Computed properties of ZrCo2Sb (P63/mmc)

This crystal was modelled from ZrNi2Sb (P63/mmc) by replacing Ni by Co.

Our DFT code relaxed the cell in r2SCAN, with our DFT code's soft PAW datasets, plane waves to 500 eV, Gaussian smearing of 0.1 eV. A copy was also relaxed with the hybrid HSE06 (our DFT code) and PBEsol (our DFT code).

Computing times, on virtual CPUs of a shared AMD EPYC server
Method | k-points | One run
r2SCAN (our DFT code) | 10×10×5 | 44 s on 1 CPU
PBEsol (our DFT code) | 10×10×5 | 27 s on 1 CPU
r2SCAN+rVV10 (our DFT code) | 10×10×5 | 30 s on 1 CPU
HSE06 (our DFT code) | 8×8×4 | 34 s on 6 CPUs
HSE12 (our DFT code) | 8×8×4 | 41 s on 6 CPUs
RPA@r2SCAN (VASP) | n/a | not given
PBEsol+DMFT (w2dynamics) | 12×12×6 | not given
One run is the wall time to compute the 8-atom cell from scratch, at fixed geometry with those k-points, plus any analysis of its bands, orbitals and charges, which differs between methods. The RPA's time for a cell covers about twenty starts of its program, on the primitive cell and several k-meshes, which count as one run. DMFT's k-points and times are for primitive cells, which can have fewer atoms, and one run covers its bands and all the iterations of its loop.

The properties listed below are for a state with no moment on Co. HSE06 tends to make a metal's bands too wide and its moments too large, so a GGA is often nearer to measurement. The density of states is a broadened average over interpolated bands, and can be 20% or more from the value at the Fermi level itself.

data_ZrCo2Sb
_symmetry_space_group_name_H-M 'P63/mmc'
_symmetry_Int_Tables_number 194
_cell_length_a 4.156
_cell_length_b 4.156
_cell_length_c 8.279
_cell_angle_alpha 90
_cell_angle_beta 90
_cell_angle_gamma 120
loop_
_atom_site_label
_atom_site_fract_x
_atom_site_fract_y
_atom_site_fract_z
Co1 0.6667 0.3333 0.0908
Zr1 0.3333 0.6667 0.25
Sb1 0 0 0

Formation energy (eV/atom): r2SCAN gives −0.322, HSE06 gives −0.191, PBEsol gives −0.467
Volume per atom (Å³): r2SCAN gives 15.48, HSE06 gives 15.20, PBEsol gives 15.21
Bulk modulus (GPa): r2SCAN gives 176, PBEsol gives 180
Density of states at E_F (states/eV per atom): r2SCAN gives 0.85, HSE06 gives 0.45, PBEsol gives 0.89
Shear modulus (GPa): r2SCAN gives 84, PBEsol gives 81
Debye temperature from elasticity (K): r2SCAN gives 410, PBEsol gives 402

It has no band gap in r2SCAN, and the states at the Fermi level are mainly Co d. It has none in HSE06 or HSE12 either. Dynamical mean-field theory (PBEsol+DMFT in w2dynamics; U = 7.3 eV and J = 0.88 eV on Co d; a static U of 2 eV on Sb p) describes the paramagnet at 600 K. Such results depend on U and J, and some true Mott insulators stay metals. The paramagnet is a Fermi liquid. It has a mass enhancement of 1.4 and no large unscreened d moment.

At 0 K, PBEsol finds no imaginary vibration at the zone centre. The RPA's numerical error is about 5 meV per atom in a crystal with a clear gap and 15 in one without, or at times three times that, so it doesn't resolve smaller differences. Its formation energies count from magnetic elements whose own energies can be 0.1 to 0.2 eV per atom off. In RPA@r2SCAN (VASP), at the r2SCAN geometry, this crystal's formation energy from the elements is −0.403 eV/atom.